Relaxed structures: In2Ga2AlP5

In In2Ga2AlP5, one In atom in 6 (site 1 of 2) was replaced by Ti or Pb. All runs used one cell of 30 atoms, in which the atoms and the lattice relaxed.

Ti substituting for In (site 1 of 2) in In2Ga2AlP5 (Cm), 1 in 6, spin-polarized, relaxed in PBEsol (VASP):
30
Lattice="-0.0004 6.8373 -0.0012 5.9206 3.4183 -0.0024 -1.9687 -1.1366 -16.2739" pbc="T T T"
Ga 0.01 2.285 -16.207
Ga 3.944 2.285 -16.207
Ga 1.977 5.692 -16.207
P -0.003 4.565 -15.468
P 3.958 4.564 -15.47
P 1.978 7.971 -15.469
Al -0.001 4.563 -13.099
Al 3.955 4.562 -13.101
Al 1.977 7.974 -13.1
P 0.003 0.002 -12.358
P 1.977 3.421 -12.373
P 3.95 6.839 -12.361
In 0.001 0.003 -9.815
In 1.979 3.422 -9.827
In 3.95 6.836 -9.818
P 0.007 2.283 -8.847
P 1.974 5.699 -8.847
P 3.948 9.116 -8.849
Ga 0.001 2.28 -6.501
Ga 3.947 2.28 -6.501
Ga 1.975 5.697 -6.501
P 1.975 1.14 -5.76
P 0.001 4.559 -5.76
P 3.949 4.559 -5.746
Ti 3.951 4.56 -3.305
In 1.974 1.143 -3.212
In 0.003 4.556 -3.212
P -0.123 0.07 -2.285
P 2.103 3.493 -2.286
P 3.946 6.696 -2.287

Pb substituting for In (site 1 of 2) in In2Ga2AlP5 (Cm), 1 in 6, spin-polarized, relaxed in PBEsol (VASP):
30
Lattice="0.0042 6.8998 -0.0032 5.9817 3.4535 -0.0065 -1.9806 -1.1435 -16.4032" pbc="T T T"
Ga 0.002 2.3 -16.268
Ga 2.005 5.766 -16.277
Ga 4.009 9.202 -16.281
P 2.005 1.167 -15.551
P 0.022 4.602 -15.551
P 3.989 4.602 -15.56
Al 2.006 1.166 -13.179
Al 0.022 4.603 -13.179
Al 3.997 4.607 -13.192
P 0.012 0.01 -12.467
P 4.005 6.907 -12.473
P 2.014 3.462 -12.448
In -0.003 0.009 -9.916
In 2.014 3.462 -9.902
In 3.997 6.895 -9.923
P 0.02 2.311 -8.959
P 1.992 5.769 -8.957
P 4.005 9.189 -8.96
Ga 0.031 2.317 -6.613
Ga 1.985 5.769 -6.612
Ga 4.002 9.183 -6.616
P 4.001 4.609 -6.025
P 2.004 1.158 -5.831
P 0.014 4.605 -5.831
In 1.989 1.151 -3.274
In 0 4.596 -3.274
Pb 3.984 4.599 -3.31
P 1.929 3.413 -2.22
P 0.068 6.86 -2.225
P 3.987 6.977 -2.228
